Be2CdSe3 (Cc)

Be2CdSe3 was modelled from Be2ZnSe3 (Cc) by replacing Zn by Cd.

Method
Structure relaxed by HSE06 in the program VASP. Relaxed separately: r2SCAN (VASP) and the machine-learned potential PET-OMAD-S+D3(BJ).

Computing times, on virtual CPUs of a shared Intel Xeon server
Method | k-points | One run
HSE06 (VASP) | 3×3×3 | 5 min on 8 CPUs
r2SCAN (VASP) | 5×5×4 | 3.6 min on 4 CPUs
HLE17 (VASP) | 5×5×4 | 14 min on 1 CPU
PBEsol0 (VASP) | 3×3×2 | 1.7 min on 8 CPUs
PET-OMAD-S+D3(BJ) | n/a | under 1 s on 1 CPU
One run is the wall time to compute the 12-atom cell from scratch, at fixed geometry with those k-points, plus any analysis of its bands, orbitals and charges, which differs between methods. Semilocal runs correct the energies, forces and stresses of HSE06 (VASP) for a coarse k-mesh, and a single run's time leaves them out.

The HSE06 k-mesh is coarse, which can put its gap about 0.05 eV off.

Structure
The crystal is monoclinic (Cc). Its primitive cell in fractional coordinates:
a, b, c = 6.722, 6.722, 6.602 Å; α, β, γ = 98.89°, 98.89°, 120.51°
Be 0.5862 0.4181 0.9981
Be 0.4181 0.5862 0.4981
Be 0.2541 0.7367 0.9962
Be 0.7367 0.2541 0.4962
Cd 0.9153 0.0904 0.0076
Cd 0.0904 0.9153 0.5076
Se 0.9552 0.741 0.094
Se 0.741 0.9552 0.594
Se 0.1276 0.5813 0.6333
Se 0.5813 0.1276 0.1333
Se 0.3361 0.4948 0.1376
Se 0.4948 0.3361 0.6376

Be has 4 Se at 2.21 to 2.31 Å; Cd has 4 Se at 2.61 to 2.63 Å.

Properties
Property | Method and value
Band gap (eV) | HSE06 gives 3.36, r2SCAN gives 2.88
Formation energy (eV/atom) | HSE06 gives −0.829, r2SCAN gives −0.833, PET-OMAD-S+D3(BJ) gives −0.645
Volume per atom (Å³) | HSE06 gives 20.35, r2SCAN gives 20.50, PET-OMAD-S+D3(BJ) gives 19.34
Bulk modulus (GPa) | PET-OMAD-S+D3(BJ) gives 70
Harmonic-mean electron mass (m_e) | r2SCAN gives 0.221
Harmonic-mean hole mass (m_e) | r2SCAN gives 0.46

In HSE06 the gap is direct; the valence edge is mainly Se p; the conduction edge is mainly Se s and Cd s.

Stability
At 0 K, PET-OMAD-S+D3(BJ) finds no imaginary vibration at the zone centre.